Orthorhombic NbAsF from first principles

NbAsF was modelled from NbNF (Cmmm; itself made from NbO2 by substitution) by replacing N by As.

PBEsol: plane-wave DFT (GPAW), gave the structure
PET-MAD-S 1.6: machine-learned potential, relaxed for itself

Computing times, on virtual CPUs of a shared server
Method | k-points | One run
PBEsol (GPAW) | 7×7×12 | 3.1 min on 4 CPUs
r2SCAN (VASP) | 7×7×12 | not given
PET-MAD-S 1.6 | n/a | under 1 s on 1 CPU
One run is the wall time to compute the 6-atom cell from scratch, at fixed geometry with those k-points, plus any analysis of its bands, orbitals and charges, which differs between methods.

The cell's proportions changed by 55% as it relaxed. The density of states is a broadened average over interpolated bands, and can be 20% or more from the value at the Fermi level itself.

Property | Method and value
Formation energy (eV/atom) | PBEsol gives −1.109, PET-MAD-S 1.6 gives −1.251
Volume per atom (Å³) | PBEsol gives 16.74, PET-MAD-S 1.6 gives 17.18
Density of states at E_F (states/eV per atom) | PBEsol gives 0.57

It has no band gap in PBEsol, and the states at the Fermi level are mainly Nb d.

At 0 K, PET-MAD-S 1.6 finds a vibration that is very soft or unstable.

The crystal is orthorhombic (Cmmm). Its primitive cell in fractional coordinates:
a, b, c = 6.132, 6.132, 2.741 Å; α, β, γ = 90°, 90°, 103.01°
As 0.2693 0.7307 0
As 0.7307 0.2693 0
F 0.7817 0.7817 0.5
F 0.2183 0.2183 0.5
Nb 0.5 0.5 0.5
Nb 0 0 0